Relaxed structures: NiCuO4

Films of NiCuO4 with (110) faces were cut to different thicknesses. Each has the bulk's composition, and bare surfaces. Indices refer to the conventional cell of the ordered crystal (Imma). On the cubic axes of the simpler crystal in which Ni and Cu aren't told apart, (110) is of the type {100}. The in-plane lattice was held at the bulk's, and all atoms relaxed.

The (110) surface of NiCuO4 (Imma), 4.0 Å film, spin-polarized, relaxed in PBEsol:
12
Lattice="5.6667 -0.0003 0 -0.1027 5.6658 0 0 0 15.2623" pbc="T T F"
O 3.95 4.335 6.301
O 4.05 1.541 6.476
O 1.737 4.301 6.515
Cu 2.935 0.074 6.594
Ni 2.901 2.961 6.674
O 1.7 1.493 6.761
O 2.966 2.783 8.501
Ni 1.52 1.554 8.588
Cu 4.407 1.573 8.668
O 0.16 2.694 8.747
O 2.96 0.432 8.786
O 0.166 0.481 8.962

The (110) surface of NiCuO4 (Imma), 6.0 Å film, spin-polarized, relaxed in PBEsol:
18
Lattice="5.6667 -0.0003 0 -0.1027 5.6658 0 0 0 17.2457" pbc="T T F"
O 1.753 4.334 6.321
O 3.964 4.371 6.359
Cu 2.932 0.107 6.587
O 1.696 1.511 6.75
O 4.094 1.578 6.728
Ni 2.875 3.015 6.692
O 0.134 2.717 8.493
O 2.805 2.896 8.474
Ni 1.544 1.572 8.623
Cu 4.377 1.572 8.623
O 0.283 0.248 8.772
O 2.954 0.428 8.752
O 1.392 1.633 10.496
O 4.661 1.566 10.518
Ni 0.213 0.129 10.553
Cu 0.156 3.037 10.658
O 4.688 4.439 10.886
O 1.233 4.476 10.924

The (110) surface of NiCuO4 (Imma), 7.9 Å film, spin-polarized, relaxed in PBEsol:
24
Lattice="5.6667 -0.0003 0 -0.1027 5.6658 0 0 0 19.2291" pbc="T T F"
O 1.778 4.339 6.316
O 3.977 4.379 6.34
Cu 2.948 0.118 6.582
O 4.118 1.585 6.733
Ni 2.895 3.025 6.71
O 1.704 1.53 6.765
O 2.87 2.845 8.502
Ni 1.567 1.55 8.628
Cu 4.385 1.554 8.638
O 2.963 0.385 8.738
O 0.155 2.763 8.677
O 0.229 0.288 8.757
O 1.465 1.546 10.472
O 1.314 4.477 10.491
Ni 0.227 0.185 10.601
O 4.655 1.575 10.552
Cu 0.172 3.033 10.591
O 4.519 4.525 10.727
O 0.249 0.048 12.464
O 0.136 3.3 12.496
Ni 4.34 4.496 12.519
Cu 1.58 4.497 12.647
O 3.006 3.39 12.889
O 3.006 5.589 12.913
